Hexagonal RbGaGe from first principles

This crystal was modelled from KGaGe (P63/mmc) by replacing K by Rb.

We optimised the atoms and lattice with plane-wave HSE06 in VASP, keeping the symmetry. For comparison we relaxed it with r2SCAN (VASP), the machine-learned potential SevenNet-0+D3(BJ) and rSCAN (GPAW).

Computing times, on virtual CPUs of a shared Intel Xeon server
Method | k-points | One run
HSE06 (VASP) | 4×4×2 | not given
r2SCAN (VASP) | 8×8×3 | not given
rSCAN (GPAW) | 8×8×3 | 67 s on 2 CPUs
r2SCAN0 (VASP) | 4×4×2 | not given
SevenNet-0+D3(BJ) | n/a | under 1 s on 1 CPU
One run is the wall time to compute the 6-atom cell from scratch, at fixed geometry with those k-points, plus any analysis of its bands, orbitals and charges, which differs between methods. Semilocal runs correct the energies, forces and stresses of HSE06 (VASP) for a coarse k-mesh, and a single run's time leaves them out.

The HSE06 k-mesh is coarse, which can put its gap about 0.05 eV off. A review of the runs doubts the band gap from WC (FLEUR), as the result may owe much to the strain of another method's geometry.

The crystal is hexagonal (P63/mmc). Its primitive cell in fractional coordinates:
a, b, c = 4.262, 4.262, 11.667 Å; α, β, γ = 90°, 90°, 120°
Rb 0 0 0
Rb 0 0 0.5
Ga 0.3333 0.6667 0.25
Ga 0.6667 0.3333 0.75
Ge 0.3333 0.6667 0.75
Ge 0.6667 0.3333 0.25

At 0 K, PBEsol in the program Quantum ESPRESSO finds no imaginary vibration at the zone centre.

Band gap (eV): HSE06 gives 0.64, r2SCAN gives 0.34, rSCAN gives 0.37
Formation energy (eV/atom): HSE06 gives −0.195, r2SCAN gives −0.264, SevenNet-0+D3(BJ) gives −0.211, rSCAN gives −0.237
Volume per atom (Å³): HSE06 gives 30.59, r2SCAN gives 30.01, SevenNet-0+D3(BJ) gives 29.87, rSCAN gives 30.17
Bulk modulus (GPa): SevenNet-0+D3(BJ) gives 28
Harmonic-mean electron mass (m_e): r2SCAN gives 0.261, rSCAN gives 0.258
Harmonic-mean hole mass (m_e): r2SCAN gives 0.06, rSCAN gives 0.06

In HSE06 the valence edge is mainly Ge p and Ga p. r2SCAN0 typically makes a semiconductor's gap 0.7 eV too wide. The hybrid r2SCAN0 in the program VASP disagrees on the band gap, giving 1.42 eV. All-electron WC in the program FLEUR disagrees on the band gap, giving 0.00 eV.